Relaxed structures: SnSi3Ge4

One point defect at a time was put into SnSi3Ge4: Si vacancy (site 2 of 2); Sn vacancy. The perfect cell has 32 atoms. Its lattice was held, and the atoms relaxed.

A neutral Si vacancy (site 2 of 2) in SnSi3Ge4 (Pmm2), 32-atom cell, spin-polarized, relaxed in PBE (GPAW):
31
Lattice="-8.1277 0 -5.747 8.1277 0 -5.747 0 -8.1458 -5.747" pbc="T T T"
Si 0.032 -8.073 -17.145
Ge 0.137 -6.222 -15.491
Si -2.051 -6.154 -14.377
Ge -2.07 -8.097 -12.849
Ge 6.134 -8.097 -12.849
Sn 0.195 -4.071 -11.61
Sn 3.869 -4.071 -11.61
Si 0.008 -8.107 -11.527
Si 4.056 -8.107 -11.527
Si -4.096 -8.073 -11.398
Sn -4.038 -4.122 -11.401
Ge 0.03 -6.207 -10.025
Ge 4.034 -6.207 -10.025
Ge 0.025 -1.906 -10.005
Ge -4.201 -6.222 -9.744
Si -2.013 -6.154 -8.63
Si 2.032 -6.211 -8.602
Si -6.096 -2.007 -8.58
Si 2.032 -1.988 -8.605
Si -2.032 -1.935 -8.624
Ge -6.096 -4.47 -7.941
Ge -2.07 -4.058 -7.385
Ge 6.134 -4.058 -7.385
Ge 2.032 -4.106 -7.339
Ge 2.032 -0.005 -7.19
Ge -6.096 -0.009 -7.074
Sn -0.026 -4.122 -5.654
Ge -4.089 -1.906 -4.258
Ge 0.027 -1.868 -4.248
Ge 4.036 -1.868 -4.248
Si -2.032 -1.935 -2.877

A neutral Sn vacancy in SnSi3Ge4 (Pmm2), 32-atom cell, relaxed in PBE (GPAW):
{"group": "Fmm2", "cell": {"a": 16.255, "b": 16.292, "c": 11.494}, "sites": [["Ge", "8c", 0, 0.1136, 0.8815], ["Ge", "8c", 0, 0.1423, 0.3749], ["Ge", "8d", 0.0893, 0, 0.6059], ["Ge", "8d", 0.1349, 0, 0.1143], ["Ge", "16e", 0.1247, 0.2469, 0.6296], ["Ge", "16e", 0.2479, 0.1313, 0.8819], ["Si", "8b", 0.25, 0.25, 0.2527], ["Si", "8c", 0, 0.2359, 0.7499], ["Si", "16e", 0.1223, 0.128, 0.4966], ["Si", "16e", 0.1243, 0.1284, 0.0036], ["Sn", "4a", 0, 0, 0.2507], ["Sn", "8d", 0.2277, 0, 0.7472]]}
